Relaxed structures: YAlN2

Biaxial strain was applied to YAlN2 in the (0001) plane. Positive strain is tensile. Indices refer to the conventional cell of the ordered crystal (P3m1). The atoms and the rest of the lattice relaxed, so that the only stress is the imposed one.

YAlN2 (P3m1), relaxed in PBEsol (GPAW):
{"group": "P3m1", "cell": {"a": 3.447, "c": 10.88}, "sites": [["Al", "1a", 0, 0, 0.2725], ["Al", "1c", "2/3", "1/3", 0.483], ["N", "1a", 0, 0, 0.445], ["N", "1a", 0, 0, 0.9365], ["N", "1c", "2/3", "1/3", 0.2282], ["N", "1c", "2/3", "1/3", 0.6549], ["Y", "1a", 0, 0, 0.7254], ["Y", "1c", "2/3", "1/3", 0.0145]]}

YAlN2 (P3m1), -0.8% biaxial strain in the (0001) plane, relaxed in PBEsol (GPAW):
{"group": "P3m1", "cell": {"a": 3.419, "c": 10.982}, "sites": [["Al", "1a", 0, 0, 0.2727], ["Al", "1c", "2/3", "1/3", 0.4837], ["N", "1a", 0, 0, 0.4439], ["N", "1a", 0, 0, 0.9359], ["N", "1c", "2/3", "1/3", 0.2271], ["N", "1c", "2/3", "1/3", 0.6541], ["Y", "1a", 0, 0, 0.7271], ["Y", "1c", "2/3", "1/3", 0.0155]]}

YAlN2 (P3m1), -1.6% biaxial strain in the (0001) plane, relaxed in PBEsol (GPAW):
{"group": "P3m1", "cell": {"a": 3.391, "c": 11.073}, "sites": [["Al", "1a", 0, 0, 0.2728], ["Al", "1c", "2/3", "1/3", 0.4843], ["N", "1a", 0, 0, 0.4429], ["N", "1a", 0, 0, 0.9354], ["N", "1c", "2/3", "1/3", 0.2262], ["N", "1c", "2/3", "1/3", 0.6533], ["Y", "1a", 0, 0, 0.7286], ["Y", "1c", "2/3", "1/3", 0.0165]]}

YAlN2 (P3m1), -2.4% biaxial strain in the (0001) plane, relaxed in PBEsol (GPAW):
{"group": "P3m1", "cell": {"a": 3.364, "c": 11.157}, "sites": [["Al", "1a", 0, 0, 0.2729], ["Al", "1c", "2/3", "1/3", 0.4847], ["N", "1a", 0, 0, 0.4421], ["N", "1a", 0, 0, 0.9349], ["N", "1c", "2/3", "1/3", 0.2254], ["N", "1c", "2/3", "1/3", 0.6526], ["Y", "1a", 0, 0, 0.7299], ["Y", "1c", "2/3", "1/3", 0.0175]]}

YAlN2 (P3m1), -2.4% biaxial strain in the (0001) plane, other dimensions held, relaxed in PBEsol (GPAW):
{"group": "P3m1", "cell": {"a": 3.364, "c": 10.882}, "sites": [["Al", "1a", 0, 0, 0.2723], ["Al", "1c", "2/3", "1/3", 0.4828], ["N", "1a", 0, 0, 0.4436], ["N", "1a", 0, 0, 0.9357], ["N", "1c", "2/3", "1/3", 0.2274], ["N", "1c", "2/3", "1/3", 0.6531], ["Y", "1a", 0, 0, 0.7281], ["Y", "1c", "2/3", "1/3", 0.0169]]}
